YCoAl5 (P4/mmm)

The starting structure is a calculated one from the Alexandria database (agm002134230).

Method
Our DFT code relaxed the cell in r2SCAN, with our DFT code's soft PAW datasets, plane waves to 500 eV, Gaussian smearing of 0.1 eV. A copy was also relaxed with PBEsol (our DFT code), the machine-learned potential PET-OMat-S and the hybrid HSE06 (our DFT code).

Computing times, on virtual CPUs of a shared AMD EPYC server
Method | k-points | One run
r2SCAN (our DFT code) | 8×8×5 | 27 s on 1 CPU
r2SCAN (VASP) | 8×8×5 | not given
PBEsol (our DFT code) | 8×8×5 | 14 s on 1 CPU
OFR2 (VASP) | 8×8×5 | not given
r2SCAN (our DFT code, second run) | 8×8×5 | 17 s on 1 CPU
HSE06 (our DFT code) | 8×8×5 | 36 s on 4 CPUs
PET-OMat-S | n/a | under 1 s on 1 CPU
PBEsol+DMFT (w2dynamics) | 8×8×6 | not given
One run is the wall time to compute the 7-atom cell from scratch, at fixed geometry with those k-points, plus any analysis of its bands, orbitals and charges, which differs between methods. DMFT's k-points and times are for primitive cells, which can have fewer atoms, and one run covers its bands and all the iterations of its loop.

The properties listed below are for a state with no moment on Co. HSE06 tends to make a metal's bands too wide and its moments too large, so a GGA is often nearer to measurement. The density of states is a broadened average over interpolated bands, and can be 20% or more from the value at the Fermi level itself.

Structure
Tetragonal, P4/mmm (No. 123), with a = 4.180 Å, c = 6.836 Å
Al 1c (1/2, 1/2, 0), 4i (0, 1/2, 0.313)
Co 1b (0, 0, 1/2)
Y 1a (0, 0, 0)

Properties
Property | r2SCAN | PBEsol | PET-OMat-S | HSE06
Formation energy (eV/atom) | −0.465 | −0.483 | −0.474 | −0.437
Bulk modulus (GPa) | n/a | 99 | 91 | 100
Density of states within 0.4 eV of E_F (states/eV per atom) | 0.28 | 0.31 | n/a | 0.24
Shear modulus (GPa) | n/a | 75 | 72 | 79

Stability
At 0 K, PBEsol finds no imaginary vibration at the zone centre.